Computed properties of Fe6InSi (P4/mmm)

Fe6InSi was modelled from Fe6SnSi (P4/mmm) by replacing Sn by In.

How was it computed?
The geometry is from PBEsol (our DFT code, 420 eV cutoff) under symmetry constraints. Values from the machine-learned potential PET-OMat-S, r2SCAN (our DFT code) and SOGGA11 (VASP) follow a separate relaxation.

Computing times, on virtual CPUs of a shared AMD EPYC server
Method | k-points | One run
PBEsol (our DFT code) | 9×9×6 | 58 s on 1 CPU
SOGGA11 (VASP) | 9×9×6 | not given
r2SCAN (our DFT code) | 9×9×6 | 55 s on 1 CPU
PET-OMat-S | n/a | under 1 s on 1 CPU
PBEsol+DMFT (w2dynamics) | 12×12×8 | not given
One run is the wall time to compute the 8-atom cell from scratch, at fixed geometry with those k-points, plus any analysis of its bands, orbitals and charges, which differs between methods. DMFT's k-points and times are for primitive cells, which can have fewer atoms, and one run covers its bands and all the iterations of its loop.

SOGGA11 is a GGA of the Minnesota family, which keeps the gradient expansion to second order and was otherwise fitted to molecules. The density of states is a broadened average over interpolated bands, and can be 20% or more from the value at the Fermi level itself. Bulk Fe6InSi was computed with parallel spins. At its relaxed geometry under PBEsol, one antiparallel start ends about 40 meV per magnetic atom higher, and no other order was tried.

What does the calculation predict?
Property | PBEsol | PET-OMat-S | r2SCAN | SOGGA11
Formation energy (eV/atom) | −0.075 | −0.036 | n/a | −0.027
Spin moment per atom (μB) | 1.41 | n/a | 1.90 | 1.53
Volume per atom (Å³) | 11.78 | 12.35 | n/a | 13.08
Bulk modulus (GPa) | 196 | 132 | n/a | n/a
Density of states at E_F (states/eV per atom) | 0.76 | n/a | 0.51 | 0.95
Shear modulus (GPa) | 68 | 49 | n/a | n/a

It has no band gap in PBEsol, and the states at the Fermi level are mainly Fe d. The hybrid HSE06 in our DFT code has no result, as it relaxes the parent to another structure. Dynamical mean-field theory (PBEsol+DMFT in w2dynamics; U = 6.6 eV and J = 0.82 eV on Fe d) describes the paramagnet at 600 K. Such results depend on U and J. The paramagnet is a bad metal, in which d electrons of Fe scatter too strongly to form quasiparticles, so it has no mass enhancement. It has unscreened d moments of up to 2.4 μB.

What is known of its stability?
At 0 K, PBEsol finds no imaginary vibration at the zone centre.

Where are the atoms?
The crystal is tetragonal (P4/mmm). Its primitive cell in POSCAR format:
Fe6InSi
1.0
3.9791 0 0
0 3.9791 0
0 0 5.9539
Si Fe In
1 6 1
Direct
0.5 0.5 0
0 0 0
0.5 0.5 0.5
0 0.5 0.2246
0 0.5 0.7754
0.5 0 0.2246
0.5 0 0.7754
0 0 0.5